Relaxed structures: GeO2

In GeO2, every Ge atom was replaced by Si, Ti, Sn or Hf. Each began in the structure of GeO2, and the atoms and the lattice relaxed within its symmetry.

GeO2 (P3221), relaxed in LDA (SIESTA):
{"group": "P3_221", "cell": {"a": 4.778, "c": 5.639}, "sites": [["Ge", "3b", 0, 0.4399, "5/6"], ["O", "6c", 0.0559, 0.6779, 0.0886]]}

SnO2 (P3221), relaxed in LDA (SIESTA):
{"group": "P3_221", "cell": {"a": 4.919, "c": 6.013}, "sites": [["O", "6c", 0.0154, 0.66, 0.5713], ["Sn", "3b", 0, 0.4045, "5/6"]]}

TiO2 (P3221), held on the lattice of GeO2, relaxed in LDA (SIESTA):
{"group": "P3_221", "cell": {"a": 4.779, "c": 5.639}, "sites": [["O", "6c", 0.0323, 0.6601, 0.0898], ["Ti", "3b", 0, 0.4189, "5/6"]]}
